Computed properties of Mn2PtSn (F-43m)

This crystal was built from Mn2RuSn (F-43m) by replacing Ru by Pt.

How was it computed?
Our DFT code relaxed the cell in r2SCAN, with our DFT code's soft PAW datasets, plane waves to 500 eV, Gaussian smearing of 0.1 eV. A copy was also relaxed with the hybrid HSE06 (our DFT code).

Computing times, on virtual CPUs of a shared Intel Xeon server
Method | k-points | One run
r2SCAN (our DFT code) | 11×11×11 | 2.2 min on 1 CPU
r2SCAN (VASP) | 11×11×11 | not given
SCAN (VASP) | 11×11×11 | not given
HSE06 (our DFT code) | 9×9×9 | 3.5 min on 8 CPUs
PBEsol+DMFT (w2dynamics) | 16×16×16 | not given
One run is the wall time to compute the 4-atom cell from scratch, at fixed geometry with those k-points, plus any analysis of its bands, orbitals and charges, which differs between methods. DMFT's k-points and times are for primitive cells, which can have fewer atoms, and one run covers its bands and all the iterations of its loop.

A machine-learned potential finds that this structure, once disturbed, distorts and gains at least 51 meV per atom. r2SCAN tends to overstate a metal's moments. The formation energy's elemental references include antiferromagnetic fcc Mn. HSE06 tends to make a metal's bands too wide and its moments too large, so a GGA is often nearer to measurement. Bulk Mn2PtSn was computed with parallel spins. At its relaxed geometry under PBEsol, the lower of two antiparallel starts ends about 110 meV per magnetic atom lower, so the moment, gap and stability given are not the ground state's. That test may not hold for r2SCAN, which finds much larger moments.

Where are the atoms?
The crystal is cubic (F-43m). Its primitive cell in JSON:
{"lattice_angstrom": [[-4.5478, 0.0, 0.0], [-2.2739, -3.9385, 0.0], [-2.2739, -1.3128, 3.7133]], "species": ["Mn", "Mn", "Pt", "Sn"], "fractional": [[0.0, 0.0, 0.0], [0.75, 0.75, 0.75], [0.5, 0.5, 0.5], [0.25, 0.25, 0.25]]}

What does the calculation predict?
Property | Method and value
Formation energy (eV/atom) | r2SCAN gives −0.237, HSE06 gives −0.325
Spin moment per atom (μB) | r2SCAN gives 2.12, HSE06 gives 2.32
Volume per atom (Å³) | r2SCAN gives 16.63, HSE06 gives 17.48

It has no band gap in r2SCAN, and the states at the Fermi level are mainly Mn d. It has none in HSE06 either. Local-orbital PBEsol in the program CP2K disagrees on the formation energy, giving 0.068 eV/atom. OptPBE-vdW in the program VASP disagrees on the formation energy, giving 0.001 eV/atom. Dynamical mean-field theory (PBEsol+DMFT in w2dynamics; U = 6 eV and J = 0.76 eV on Mn d) describes the paramagnet at 600 K. Such results depend on U and J. The paramagnet is a bad metal, in which d electrons of Mn scatter too strongly to form quasiparticles, so it has no mass enhancement. It has unscreened d moments of up to 3.8 μB.

What is known of its stability?
At 0 K, r2SCAN finds it unstable in this magnetic order, though PBEsol in our DFT code finds no imaginary vibration at the zone centre.